NbZrTi2O8 (Imm2)

This crystal was modelled from HfZrTi2O8 (Imm2; itself made from TiO2 by substitution) by replacing Hf by Nb.

Method
PBE: plane-wave DFT (GPAW), gave the structure
SevenNet-0: machine-learned potential, relaxed for itself
LAK: meta-GGA DFT (VASP), at the PBE geometry

Computing times, on virtual CPUs of a shared server
Method | k-points | One run
PBE (GPAW) | 7×7×7 | 4.9 min on 8 CPUs
LAK (VASP) | 7×7×7 | not given
SevenNet-0 | n/a | under 1 s on 1 CPU
One run is the wall time to compute the 12-atom cell from scratch, at fixed geometry with those k-points, plus any analysis of its bands, orbitals and charges, which differs between methods.

The density of states is a broadened average over interpolated bands, and can be 20% or more from the value at the Fermi level itself. The orbitals' densities at the program's own Fermi level add up to more than the PBE density of states. Two such values in three are over 10% too low, and some by half. PBE often misses the gap of magnetic compounds like this one. The spins were started parallel, and another order may lie lower.

Structure
The crystal is orthorhombic (Imm2). Its primitive cell in fractional coordinates:
a, b, c = 5.668, 5.668, 5.668 Å; α, β, γ = 107.72°, 106.5°, 114.3°
O 0.441 0.7502 0.6908
O 0.488 0.6868 0.1989
O 0.488 0.2891 0.8011
O 0.0594 0.7502 0.3092
O 0.9446 0.2513 0.6933
O 0.0129 0.212 0.1991
O 0.0129 0.8139 0.8009
O 0.558 0.2513 0.3067
Ti 0.497 0.997 0.5
Ti 0.2546 0.2546 0
Zr 0.7484 0.7484 0
Nb 0.9952 0.4952 0.5

Stability
At 0 K, SevenNet-0 finds no imaginary vibration at the zone centre.

Properties
Property | Method and value
Formation energy (eV/atom) | PBE gives −2.981, SevenNet-0 gives −2.972
Spin moment per atom (μB) | PBE gives 0.07, LAK gives 0.08
Volume per atom (Å³) | PBE gives 11.62, SevenNet-0 gives 11.78
Bulk modulus (GPa) | SevenNet-0 gives 189
Density of states within 0.4 eV of E_F (states/eV per atom) | PBE gives 0.34, LAK gives 0.28

It has no band gap in PBE, and the states at the Fermi level are mainly Ti d and Nb d.